Relaxed structures: MgPt5Pd2

Films of MgPt5Pd2 with (100) faces were cut to different thicknesses. Each has the bulk's composition, and bare surfaces. Indices refer to the conventional cell of the ordered crystal (I4/mmm). On the tetragonal axes of the simpler crystal in which Mg and Pt aren't told apart, (100) is of the type {110}. The in-plane lattice was held at the bulk's, and all atoms relaxed.

The (100) surface of MgPt5Pd2 (I4/mmm), 3.9 Å film, relaxed in r2SCAN:
16
Lattice="15.8059 0 0 0 3.9103 0 0 0 14.9455" pbc="T T F"
Mg 7.903 1.955 6.088
Pt 5.727 0 6.398
Pt 10.079 0 6.398
Pd 3.887 1.955 6.433
Pd 11.919 1.955 6.433
Pt 1.803 0 6.829
Pt 14.003 0 6.829
Pt 0 1.955 6.923
Pt 7.903 0 8.023
Pt 6.1 1.955 8.117
Pt 9.706 1.955 8.117
Pd 4.016 0 8.512
Pd 11.79 0 8.512
Pt 2.176 1.955 8.548
Pt 13.63 1.955 8.548
Mg 0 0 8.857

The (100) surface of MgPt5Pd2 (I4/mmm), 3.9 Å film, relaxed in PBEsol:
16
Lattice="15.6783 0 0 0 3.8911 0 0 0 14.9455" pbc="T T F"
Mg 7.839 1.946 6.034
Pt 5.673 0 6.373
Pt 10.005 0 6.373
Pd 3.836 1.946 6.459
Pd 11.842 1.946 6.459
Pt 1.799 0 6.854
Pt 13.879 0 6.854
Pt 0 1.946 6.959
Pt 7.839 0 7.987
Pt 6.04 1.946 8.091
Pt 9.638 1.946 8.091
Pd 4.003 0 8.487
Pd 11.675 0 8.487
Pt 2.166 1.946 8.573
Pt 13.512 1.946 8.573
Mg 0 0 8.911

The (100) surface of MgPt5Pd2 (I4/mmm), 5.8 Å film, relaxed in r2SCAN:
24
Lattice="15.8059 0 0 0 3.9103 0 0 0 16.891" pbc="T T F"
Mg 7.903 1.955 6.398
Pt 0 1.955 6.536
Pd 3.907 1.955 6.466
Pd 11.899 1.955 6.466
Pt 1.9 0 6.571
Pt 5.887 0 6.617
Pt 9.919 0 6.617
Pt 13.906 0 6.571
Mg 0 0 8.446
Pd 3.916 0 8.446
Pt 7.903 0 8.446
Pd 11.89 0 8.446
Pt 1.953 1.955 8.446
Pt 5.958 1.955 8.446
Pt 9.848 1.955 8.446
Pt 13.853 1.955 8.446
Pt 1.9 0 10.32
Pt 5.887 0 10.274
Pt 9.919 0 10.274
Pt 13.906 0 10.32
Pt 0 1.955 10.355
Pd 3.907 1.955 10.425
Pd 11.899 1.955 10.425
Mg 7.903 1.955 10.493

The (100) surface of MgPt5Pd2 (I4/mmm), 5.8 Å film, relaxed in PBEsol:
24
Lattice="15.6783 0 0 0 3.8911 0 0 0 16.891" pbc="T T F"
Mg 7.839 1.946 6.37
Pt 0 1.946 6.547
Pd 3.884 1.946 6.493
Pd 11.794 1.946 6.493
Pt 1.897 0 6.578
Pt 5.828 0 6.624
Pt 9.85 0 6.624
Pt 13.781 0 6.578
Mg 0 0 8.446
Pd 3.883 0 8.446
Pt 7.839 0 8.446
Pd 11.795 0 8.446
Pt 1.943 1.946 8.446
Pt 5.909 1.946 8.446
Pt 9.77 1.946 8.446
Pt 13.735 1.946 8.446
Pt 1.897 0 10.313
Pt 5.828 0 10.267
Pt 9.85 0 10.267
Pt 13.781 0 10.313
Pt 0 1.946 10.344
Pd 3.884 1.946 10.398
Pd 11.794 1.946 10.398
Mg 7.839 1.946 10.521

The (100) surface of MgPt5Pd2 (I4/mmm), 7.8 Å film, relaxed in r2SCAN:
32
Lattice="15.8059 0 0 0 3.9103 0 0 0 18.8365" pbc="T T F"
Mg 7.903 1.955 6.282
Pt 5.843 0 6.514
Pt 9.963 0 6.514
Pd 3.805 1.955 6.505
Pd 12.001 1.955 6.505
Pt 1.879 0 6.655
Pt 13.927 0 6.655
Pt 0 1.955 6.667
Pt 7.903 0 8.283
Pt 5.957 1.955 8.339
Pt 9.849 1.955 8.339
Pd 3.948 0 8.461
Pd 11.858 0 8.461
Mg 0 0 8.58
Pt 1.932 1.955 8.561
Pt 13.874 1.955 8.561
Pt 5.971 0 10.275
Pt 9.835 0 10.275
Mg 7.903 1.955 10.257
Pd 3.955 1.955 10.375
Pd 11.851 1.955 10.375
Pt 1.946 0 10.497
Pt 13.86 0 10.497
Pt 0 1.955 10.554
Pt 7.903 0 12.169
Pt 6.024 1.955 12.181
Pt 9.782 1.955 12.181
Pd 4.098 0 12.331
Pd 11.708 0 12.331
Pt 2.06 1.955 12.322
Pt 13.746 1.955 12.322
Mg 0 0 12.555

The (100) surface of MgPt5Pd2 (I4/mmm), 7.8 Å film, relaxed in PBEsol:
32
Lattice="15.6783 0 0 0 3.8911 0 0 0 18.8365" pbc="T T F"
Mg 7.839 1.946 6.267
Pt 5.782 0 6.533
Pt 9.896 0 6.533
Pd 3.786 1.946 6.528
Pd 11.892 1.946 6.528
Pt 1.873 0 6.66
Pt 13.806 0 6.66
Pt 0 1.946 6.67
Pt 7.839 0 8.293
Pt 5.9 1.946 8.348
Pt 9.778 1.946 8.348
Pd 3.912 0 8.467
Pd 11.767 0 8.467
Mg 0 0 8.58
Pt 1.925 1.946 8.554
Pt 13.754 1.946 8.554
Pt 5.914 0 10.283
Pt 9.764 0 10.283
Mg 7.839 1.946 10.257
Pd 3.928 1.946 10.37
Pd 11.751 1.946 10.37
Pt 1.939 0 10.488
Pt 13.74 0 10.488
Pt 0 1.946 10.543
Pt 7.839 0 12.167
Pt 5.966 1.946 12.176
Pt 9.712 1.946 12.176
Pd 4.053 0 12.309
Pd 11.625 0 12.309
Pt 2.057 1.946 12.303
Pt 13.621 1.946 12.303
Mg 0 0 12.57

The (100) surface of MgPt5Pd2 (I4/mmm), 9.7 Å film, relaxed in r2SCAN:
40
Lattice="15.8059 0 0 0 3.9103 0 0 0 20.782" pbc="T T F"
Mg 7.903 1.955 6.347
Pd 3.896 1.955 6.479
Pd 11.91 1.955 6.479
Pt 1.926 0 6.577
Pt 5.914 0 6.572
Pt 9.892 0 6.572
Pt 13.88 0 6.577
Pt 0 1.955 6.574
Mg 0 0 8.437
Pt 7.903 0 8.419
Pt 5.961 1.955 8.439
Pt 9.845 1.955 8.439
Pd 3.991 0 8.461
Pd 11.815 0 8.461
Pt 1.967 1.955 8.455
Pt 13.839 1.955 8.455
Pt 1.924 0 10.391
Pt 5.97 0 10.391
Pt 9.836 0 10.391
Pt 13.882 0 10.391
Pt 0 1.955 10.391
Pd 3.898 1.955 10.391
Mg 7.903 1.955 10.391
Pd 11.908 1.955 10.391
Mg 0 0 12.345
Pd 3.991 0 12.321
Pd 11.815 0 12.321
Pt 1.967 1.955 12.327
Pt 5.961 1.955 12.343
Pt 9.845 1.955 12.343
Pt 13.839 1.955 12.327
Pt 7.903 0 12.363
Pt 1.926 0 14.205
Pt 5.914 0 14.21
Pt 9.892 0 14.21
Pt 13.88 0 14.205
Pt 0 1.955 14.208
Pd 3.896 1.955 14.303
Pd 11.91 1.955 14.303
Mg 7.903 1.955 14.435

The (100) surface of MgPt5Pd2 (I4/mmm), 9.7 Å film, relaxed in PBEsol:
40
Lattice="15.6783 0 0 0 3.8911 0 0 0 20.782" pbc="T T F"
Mg 7.839 1.946 6.331
Pd 3.873 1.946 6.508
Pd 11.805 1.946 6.508
Pt 1.921 0 6.595
Pt 5.846 0 6.592
Pt 9.832 0 6.592
Pt 13.758 0 6.595
Pt 0 1.946 6.587
Mg 0 0 8.449
Pt 7.839 0 8.423
Pt 5.908 1.946 8.443
Pt 9.771 1.946 8.443
Pd 3.95 0 8.475
Pd 11.729 0 8.475
Pt 1.958 1.946 8.46
Pt 13.721 1.946 8.46
Pt 1.92 0 10.391
Pt 5.912 0 10.391
Pt 9.766 0 10.391
Pt 13.759 0 10.391
Pt 0 1.946 10.391
Pd 3.876 1.946 10.391
Mg 7.839 1.946 10.391
Pd 11.802 1.946 10.391
Mg 0 0 12.333
Pd 3.95 0 12.307
Pd 11.729 0 12.307
Pt 1.958 1.946 12.322
Pt 5.908 1.946 12.339
Pt 9.771 1.946 12.339
Pt 13.721 1.946 12.322
Pt 7.839 0 12.359
Pt 1.921 0 14.187
Pt 5.846 0 14.19
Pt 9.832 0 14.19
Pt 13.758 0 14.187
Pt 0 1.946 14.195
Pd 3.873 1.946 14.274
Pd 11.805 1.946 14.274
Mg 7.839 1.946 14.451
